Relaxed structures: La3YO6

In La3YO6, one La atom in 12 was replaced by Ca, Zr or Lu. All runs used one cell of 40 atoms, in which the atoms and the lattice relaxed.

La3YO6 (R-3), relaxed in r2SCAN:
{"group": "R-3", "cell": {"a": 10.145, "c": 11.786}, "sites": [["La", "18f", 0.0384, 0.2661, 0.2089], ["O", "18f", 0.0273, 0.1845, 0.8776], ["O", "18f", 0.0304, 0.2122, 0.4057], ["Y", "3a", 0, 0, 0], ["Y", "3b", 0, 0, 0.5]]}

La3YO6 (R-3), relaxed in PBEsol:
{"group": "R-3", "cell": {"a": 10.062, "c": 11.699}, "sites": [["La", "18f", 0.0385, 0.2661, 0.2089], ["O", "18f", 0.0274, 0.1846, 0.8771], ["O", "18f", 0.0308, 0.2131, 0.4061], ["Y", "3a", 0, 0, 0], ["Y", "3b", 0, 0, 0.5]]}

La3YO6 (R-3), relaxed in HISS:
{"group": "R-3", "cell": {"a": 10.108, "c": 11.756}, "sites": [["La", "18f", 0.0384, 0.266, 0.209], ["O", "18f", 0.0272, 0.1842, 0.8775], ["O", "18f", 0.0306, 0.2125, 0.4059], ["Y", "3a", 0, 0, 0], ["Y", "3b", 0, 0, 0.5]]}

Ca substituting for La in La3YO6 (R-3), 1 in 12, spin-polarized, relaxed in r2SCAN:
40
Lattice="0.0217 -5.8165 -7.8519 5.0372 -2.9431 7.8639 -5.0612 -2.9319 7.8836" pbc="T T T"
O -1.213 -7.401 -3.083
O 2.001 -6.099 -3.08
O -0.738 -3.95 -3.052
Y 0.007 -5.856 -1.951
O 1.249 -4.241 -0.854
O 0.774 -7.679 -0.845
O -1.983 -5.551 -0.841
Y 5.057 -8.755 0.014
La 0.926 -8.179 1.437
O 0.647 -1.623 1.435
O 3.319 -8.522 1.451
O -3.988 -7.374 1.482
La -2.497 -5.504 1.479
La 1.534 -3.857 1.46
La -2.538 -9.102 2.477
O -1.073 -7.208 2.509
La 4.086 -6.437 2.498
O 1.717 -6.078 2.51
O -0.655 -4.229 2.487
La -1.539 -1.994 2.487
Y -0.011 -5.812 3.968
La 1.566 -9.732 5.424
O 0.656 -7.471 5.393
O -1.719 -5.615 5.417
La -4.041 -5.23 5.426
O 1.07 -4.486 5.418
La 2.498 -2.604 5.4
O -0.663 -10.079 6.443
La -1.533 -7.845 6.423
La 2.489 -6.175 6.424
O 3.982 -4.308 6.41
Ca -0.944 -3.522 6.422
O -3.317 -3.158 6.456
O -1.232 -7.479 8.749
O 1.978 -6.125 8.736
O -0.786 -4.009 8.736
Y -0.021 -5.853 9.833
O 0.766 -7.716 10.966
O -2.021 -5.61 10.956
O 1.203 -4.277 10.957

Ca substituting for La in La3YO6 (R-3), 1 in 12, spin-polarized, relaxed in PBEsol:
40
Lattice="0.0205 -5.7686 -7.7984 4.9956 -2.9178 7.8102 -5.0177 -2.9069 7.8286" pbc="T T T"
O -1.209 -7.338 -3.06
O 1.993 -6.049 -3.054
O -0.733 -3.908 -3.025
Y 0.008 -5.805 -1.938
O 1.244 -4.199 -0.851
O 0.771 -7.623 -0.847
O -1.973 -5.504 -0.839
La 0.919 -8.111 1.424
O 0.641 -1.611 1.432
O 3.292 -8.45 1.45
O -3.954 -7.313 1.479
La -2.475 -5.456 1.466
La 1.521 -3.827 1.451
La -2.518 -9.027 2.458
O -1.063 -7.148 2.482
La 4.053 -6.384 2.484
O 1.702 -6.03 2.484
O -0.651 -4.194 2.466
La -1.526 -1.975 2.472
Y -0.013 -5.766 3.944
La 1.553 -9.649 5.386
O 0.654 -7.41 5.36
O -1.706 -5.574 5.382
La -4.008 -5.185 5.387
O 1.065 -4.449 5.38
La 2.481 -2.581 5.361
O -0.655 -9.994 6.391
La -1.52 -7.776 6.381
La 2.47 -6.125 6.377
O 3.945 -4.269 6.362
Ca -0.938 -3.491 6.377
O -3.289 -3.131 6.407
Y -0.003 -11.59 7.839
O -1.229 -7.42 8.695
O 1.969 -6.077 8.681
O -0.781 -3.967 8.683
Y -0.02 -5.802 9.765
O 0.76 -7.659 10.883
O -2.01 -5.558 10.874
O 1.201 -4.236 10.875

Ca substituting for La in La3YO6 (R-3), 1 in 12, spin-polarized, relaxed in HISS:
40
Lattice="0.035 -5.832 -7.8411 5.0053 -2.9293 7.8285 -5.0541 -2.9169 7.8645" pbc="T T T"
O -1.196 -7.382 -3.082
O 2.001 -6.119 -3.091
O -0.778 -3.931 -3.035
Y 0.004 -5.83 -1.969
O 1.282 -4.2 -0.915
O 0.778 -7.645 -0.849
O -1.978 -5.555 -0.838
Y 5.037 -8.752 -0.004
O 3.317 -8.536 1.439
La 0.939 -8.203 1.414
La 1.551 -3.839 1.408
O 0.653 -1.628 1.412
O -3.961 -7.382 1.469
La -2.477 -5.51 1.476
La -2.516 -9.114 2.444
O -1.06 -7.201 2.518
La 4.091 -6.448 2.469
O 1.74 -6.074 2.451
O -0.622 -4.24 2.462
La -1.52 -1.998 2.488
Y 0.097 -5.825 3.865
La 1.551 -9.732 5.385
O 0.59 -7.453 5.374
O -1.667 -5.519 5.375
O 0.973 -4.49 5.426
La 2.442 -2.613 5.37
La -4.166 -5.18 5.457
O -0.699 -10.096 6.405
La -1.529 -7.938 6.398
La 2.417 -6.183 6.416
O 3.93 -4.307 6.383
Ca -0.959 -3.374 6.423
O -3.339 -3.144 6.425
O -1.219 -7.476 8.696
O 1.962 -6.13 8.718
O -0.79 -3.994 8.715
Y -0.028 -5.841 9.803
O -2.034 -5.613 10.918
O 1.193 -4.273 10.919
O 0.763 -7.715 10.962

Ca substituting for La in La3YO6 (R-3), 1 in 12, spin-polarized, relaxed in HSE06:
40
Lattice="0.0403 -5.8348 -7.877 5.009 -2.943 7.8701 -5.0092 -2.8965 7.8879" pbc="T T T"
O -1.165 -7.361 -3.117
O 2.038 -6.127 -3.089
O -0.725 -3.934 -3.053
Y 0.04 -5.832 -1.98
O -1.942 -5.539 -0.854
O 1.314 -4.194 -0.92
O 0.805 -7.652 -0.847
O 3.322 -8.555 1.45
La 0.963 -8.205 1.421
La 1.552 -3.854 1.414
O 0.645 -1.639 1.404
O -3.933 -7.373 1.46
La -2.464 -5.5 1.455
O -0.611 -4.247 2.448
La -2.495 -9.112 2.452
O -1.056 -7.205 2.504
La 4.096 -6.466 2.5
O 1.75 -6.074 2.49
La -1.506 -2.003 2.497
Y 0.047 -5.855 3.867
La 1.588 -9.736 5.385
O 0.683 -7.476 5.351
La -4.035 -5.161 5.445
La 2.465 -2.58 5.415
O -1.521 -5.466 5.48
O 0.884 -4.5 5.484
O -0.663 -10.08 6.424
La -1.445 -7.859 6.43
La 2.473 -6.219 6.426
O 3.931 -4.308 6.37
O -3.311 -3.121 6.449
Ca -0.983 -3.381 6.495
Y 4.99 -2.941 7.867
O -1.173 -7.474 8.737
O 1.982 -6.137 8.723
O -0.775 -3.981 8.787
Y 0.002 -5.838 9.844
O 0.812 -7.709 10.995
O -2.013 -5.608 10.98
O 1.224 -4.287 10.963

Zr substituting for La in La3YO6 (R-3), 1 in 12, spin-polarized, relaxed in r2SCAN:
40
Lattice="0.036 -5.7891 -7.8613 4.9839 -2.9162 7.8542 -5.0307 -2.9016 7.89" pbc="T T T"
O 2.062 -6.079 -3.017
O -0.748 -3.831 -2.973
Y -0.014 -5.815 -2.086
O 0.576 -7.749 -0.882
O -1.966 -5.512 -0.899
O 1.258 -4.255 -0.904
Y -4.982 -8.677 0.016
O 3.226 -8.462 1.271
La 0.9 -8.121 1.432
O -3.952 -7.302 1.445
La -2.473 -5.454 1.441
La 1.527 -3.853 1.411
O 0.628 -1.644 1.369
La -2.624 -9.021 2.526
La 4.063 -6.491 2.549
O 1.699 -6.044 2.54
O -0.636 -4.193 2.466
La -1.485 -1.943 2.53
O -1.115 -7.159 2.573
Y -0.019 -5.747 3.959
O -1.245 -1.971 4.954
La 1.547 -9.649 5.402
O 0.665 -7.383 5.376
La -4.022 -5.169 5.45
La 2.487 -2.574 5.389
O 0.879 -4.339 5.523
O -1.625 -5.342 5.555
O 3.968 -4.221 6.336
O -0.593 -9.998 6.388
La -1.475 -7.769 6.438
La 2.456 -6.107 6.427
Zr -0.953 -3.494 6.426
O -3.085 -3.149 6.609
O -0.797 -4.002 8.458
O -1.209 -7.447 8.74
O 1.962 -6.061 8.725
Y -0.025 -5.834 9.815
O -2.024 -5.533 10.937
O 1.153 -4.201 10.919
O 0.769 -7.644 10.975

Zr substituting for La in La3YO6 (R-3), 1 in 12, spin-polarized, relaxed in PBEsol:
40
Lattice="0.0352 -5.7483 -7.7971 4.9459 -2.892 7.7877 -4.9939 -2.879 7.8237" pbc="T T T"
O 2.041 -6.036 -2.999
O -0.737 -3.795 -2.947
Y -0.014 -5.769 -2.057
O 0.584 -7.702 -0.883
O -1.958 -5.469 -0.894
O 1.255 -4.208 -0.905
O 3.207 -8.401 1.282
La 0.895 -8.058 1.42
O -3.924 -7.253 1.447
La -2.455 -5.414 1.43
La 1.511 -3.824 1.399
O 0.621 -1.627 1.375
O -0.636 -4.161 2.44
La -2.592 -8.96 2.494
O -1.102 -7.107 2.541
La 4.031 -6.432 2.522
O 1.685 -5.996 2.512
La -1.484 -1.932 2.505
Y -0.019 -5.706 3.924
O -1.235 -1.948 4.906
O 0.658 -7.333 5.333
La 2.466 -2.554 5.341
La 1.535 -9.576 5.351
La -3.992 -5.125 5.401
O -1.616 -5.309 5.51
O 0.879 -4.314 5.479
O -0.597 -9.922 6.328
O 3.934 -4.19 6.283
La -1.47 -7.711 6.377
La 2.438 -6.063 6.367
Zr -0.943 -3.466 6.369
O -3.065 -3.124 6.549
Y -0.003 -11.504 7.805
O -0.797 -3.958 8.401
O -1.213 -7.396 8.669
O 1.953 -6.016 8.655
Y -0.028 -5.789 9.727
O -2.016 -5.492 10.839
O 1.144 -4.167 10.822
O 0.759 -7.592 10.871

Zr substituting for La in La3YO6 (R-3), 1 in 12, spin-polarized, relaxed in HISS:
40
Lattice="0.0344 -5.7659 -7.8457 4.9645 -2.9045 7.8395 -5.0092 -2.8905 7.8738" pbc="T T T"
O 2.063 -6.052 -2.997
O -0.752 -3.809 -2.959
Y -0.013 -5.789 -2.083
O 0.568 -7.722 -0.887
O -1.961 -5.49 -0.901
O 1.254 -4.232 -0.904
Y -4.959 -8.643 0.016
O 3.213 -8.428 1.268
La 0.894 -8.089 1.427
O -3.936 -7.273 1.436
La -2.461 -5.433 1.436
La 1.521 -3.839 1.407
O 0.628 -1.638 1.362
La -2.627 -8.983 2.533
La 4.049 -6.472 2.549
O 1.689 -6.022 2.534
O -0.632 -4.18 2.461
La -1.475 -1.933 2.525
O -1.11 -7.133 2.566
Y -0.019 -5.726 3.951
O -1.244 -1.965 4.945
La 1.541 -9.612 5.391
O 0.661 -7.349 5.368
La -4.007 -5.147 5.438
La 2.482 -2.563 5.38
O -1.616 -5.318 5.544
O 0.871 -4.321 5.513
O 3.953 -4.201 6.326
O -0.587 -9.962 6.376
La -1.466 -7.737 6.431
La 2.445 -6.082 6.418
Zr -0.946 -3.479 6.409
O -3.072 -3.136 6.586
O -0.786 -3.986 8.431
O -1.206 -7.418 8.727
O 1.955 -6.042 8.71
Y -0.024 -5.811 9.795
O -2.017 -5.507 10.916
O 1.154 -4.184 10.896
O 0.765 -7.62 10.952

Zr substituting for La in La3YO6 (R-3), 1 in 12, spin-polarized, relaxed in HSE06:
40
Lattice="0.036 -5.7687 -7.8543 4.9653 -2.9078 7.8484 -5.0114 -2.8927 7.8841" pbc="T T T"
O 2.062 -6.057 -3.002
O -0.749 -3.812 -2.965
Y -0.014 -5.792 -2.086
O 0.573 -7.725 -0.885
O -1.962 -5.49 -0.897
O 1.258 -4.236 -0.899
Y -4.961 -8.648 0.02
O 3.215 -8.435 1.274
La 0.896 -8.1 1.425
O -3.939 -7.277 1.447
La -2.463 -5.437 1.439
La 1.521 -3.839 1.41
O 0.627 -1.636 1.373
La -2.629 -8.986 2.545
O 1.69 -6.027 2.53
O -0.633 -4.182 2.462
La -1.476 -1.936 2.532
O -1.109 -7.14 2.564
La 4.047 -6.477 2.555
Y -0.018 -5.733 3.952
O -1.244 -1.958 4.946
La 1.542 -9.617 5.398
O 0.661 -7.355 5.377
La -4.008 -5.151 5.445
La 2.484 -2.567 5.384
O -1.618 -5.324 5.547
O 0.877 -4.324 5.513
O 3.953 -4.206 6.334
O -0.586 -9.966 6.386
La -1.467 -7.743 6.443
La 2.444 -6.089 6.427
Zr -0.946 -3.484 6.417
O -3.074 -3.138 6.591
O -0.781 -3.991 8.436
O -1.212 -7.419 8.736
O 1.954 -6.054 8.718
Y -0.024 -5.819 9.808
O -2.018 -5.505 10.931
O 1.157 -4.191 10.91
O 0.76 -7.627 10.968

Lu substituting for La in La3YO6 (R-3), 1 in 12, relaxed in r2SCAN:
40
Lattice="0.0272 -5.8093 -7.8051 5.0235 -2.9339 7.8093 -5.0574 -2.9222 7.8355" pbc="T T T"
O 1.992 -6.102 -3.067
O -0.745 -3.98 -3.051
O -1.202 -7.552 -2.982
Y 0.001 -5.849 -1.948
O 1.246 -4.25 -0.869
O 0.676 -7.725 -0.84
O -1.984 -5.542 -0.849
Y 0.003 -0.003 0.003
O 3.308 -8.51 1.432
La 1.533 -3.852 1.437
O 0.631 -1.628 1.441
La 0.933 -8.155 1.455
O -3.977 -7.366 1.483
La -2.493 -5.495 1.461
La -2.539 -9.088 2.44
O -0.656 -4.224 2.448
O -1.084 -7.198 2.528
La 4.085 -6.421 2.466
O 1.718 -6.047 2.51
La -1.541 -2.007 2.479
Y -0.017 -5.778 3.948
O 0.66 -7.442 5.343
La 1.55 -9.711 5.4
La -4.043 -5.212 5.401
O 0.964 -4.401 5.443
La 2.498 -2.591 5.359
O -1.677 -5.46 5.454
O 3.985 -4.288 6.333
O -0.65 -10.051 6.399
La -1.515 -7.809 6.357
La 2.479 -6.164 6.355
Lu -0.951 -3.503 6.379
O -3.203 -3.156 6.503
O -0.791 -4.003 8.532
O -1.224 -7.46 8.664
O 1.983 -6.104 8.661
Y -0.02 -5.84 9.735
O 0.768 -7.675 10.894
O -2.007 -5.587 10.87
O 1.175 -4.251 10.87

Lu substituting for La in La3YO6 (R-3), 1 in 12, relaxed in PBEsol:
40
Lattice="0.0266 -5.7635 -7.75 4.9832 -2.9102 7.754 -5.0176 -2.8993 7.7801" pbc="T T T"
O -1.199 -7.488 -2.96
O 1.984 -6.053 -3.041
O -0.739 -3.936 -3.022
Y 0.001 -5.8 -1.935
O 1.242 -4.211 -0.867
O 0.678 -7.668 -0.841
O -1.974 -5.496 -0.848
Y 0.002 -0.003 0.004
O 3.281 -8.442 1.43
La 0.924 -8.09 1.444
La 1.52 -3.822 1.428
O 0.627 -1.615 1.436
O -3.945 -7.307 1.478
La -2.473 -5.45 1.451
La -2.521 -9.017 2.424
La 4.053 -6.369 2.448
O -0.651 -4.189 2.428
O -1.075 -7.141 2.5
O 1.703 -6.002 2.485
La -1.531 -1.989 2.46
Y -0.017 -5.735 3.919
O 0.654 -7.387 5.308
La 2.48 -2.569 5.321
La 1.537 -9.634 5.361
O -1.665 -5.425 5.42
La -4.014 -5.171 5.363
O 0.961 -4.371 5.407
O -0.647 -9.972 6.348
La -1.506 -7.747 6.313
La 2.458 -6.116 6.31
O 3.951 -4.254 6.285
Lu -0.943 -3.475 6.333
O -3.183 -3.133 6.45
O -0.787 -3.964 8.481
O -1.224 -7.405 8.609
O 1.973 -6.059 8.605
Y -0.021 -5.794 9.667
O 0.761 -7.622 10.811
O -1.999 -5.539 10.789
O 1.172 -4.213 10.788

Lu substituting for La in La3YO6 (R-3), 1 in 12, relaxed in HISS:
40
Lattice="0.0245 -5.7904 -7.7886 5.0079 -2.9226 7.7932 -5.0381 -2.9118 7.8166" pbc="T T T"
O 1.987 -6.08 -3.055
O -1.201 -7.515 -2.982
O -0.745 -3.962 -3.042
Y 0 -5.827 -1.944
O 1.242 -4.233 -0.867
O 0.676 -7.699 -0.843
O -1.98 -5.523 -0.85
O 3.3 -8.481 1.431
La 1.527 -3.838 1.435
O 0.63 -1.618 1.44
La 0.93 -8.127 1.45
O -3.964 -7.343 1.478
La -2.483 -5.477 1.457
La -2.531 -9.056 2.437
O -0.652 -4.212 2.444
O -1.076 -7.172 2.515
La 4.071 -6.4 2.461
O 1.709 -6.027 2.499
La -1.535 -1.999 2.471
Y -0.015 -5.762 3.937
O 0.656 -7.413 5.334
La 2.495 -2.581 5.348
La 1.544 -9.674 5.385
O -1.671 -5.45 5.435
La -4.032 -5.195 5.386
O 0.966 -4.391 5.424
La -1.51 -7.781 6.347
La 2.47 -6.142 6.344
O 3.972 -4.27 6.324
O -0.646 -10.019 6.384
Lu -0.946 -3.49 6.361
O -3.201 -3.144 6.475
Y -5.033 -2.914 7.82
O -0.785 -3.986 8.524
O -1.222 -7.433 8.649
O 1.978 -6.086 8.646
Y -0.018 -5.82 9.716
O -2 -5.564 10.845
O 1.177 -4.235 10.844
O 0.765 -7.653 10.867

Lu substituting for La in La3YO6 (R-3), 1 in 12, relaxed in HSE06:
40
Lattice="0.0248 -5.7935 -7.8011 5.01 -2.9242 7.8056 -5.0406 -2.9132 7.8293" pbc="T T T"
O 1.989 -6.086 -3.061
O -1.204 -7.515 -2.991
O -0.743 -3.962 -3.048
Y 0.001 -5.829 -1.947
O 1.246 -4.236 -0.866
O 0.677 -7.702 -0.843
O -1.981 -5.524 -0.849
O 3.3 -8.484 1.434
La 0.931 -8.132 1.449
La 1.527 -3.84 1.436
O 0.631 -1.62 1.443
O -3.965 -7.346 1.482
La -2.484 -5.48 1.458
La -2.534 -9.06 2.445
O -0.654 -4.213 2.447
O -1.077 -7.178 2.516
La 4.072 -6.404 2.468
O 1.711 -6.031 2.501
La -1.535 -1.999 2.476
Y -0.015 -5.766 3.942
O 0.657 -7.418 5.345
La 1.544 -9.679 5.391
O -1.674 -5.455 5.443
La -4.034 -5.197 5.393
O 0.97 -4.393 5.431
La 2.497 -2.583 5.354
O 3.973 -4.274 6.334
O -0.646 -10.023 6.393
La -1.51 -7.785 6.361
La 2.471 -6.146 6.357
Lu -0.946 -3.493 6.373
O -3.204 -3.145 6.483
Y -5.036 -2.915 7.833
O -0.784 -3.988 8.536
O -1.225 -7.436 8.662
O 1.979 -6.092 8.658
Y -0.018 -5.823 9.733
O 0.763 -7.66 10.887
O -2.002 -5.564 10.864
O 1.18 -4.238 10.863
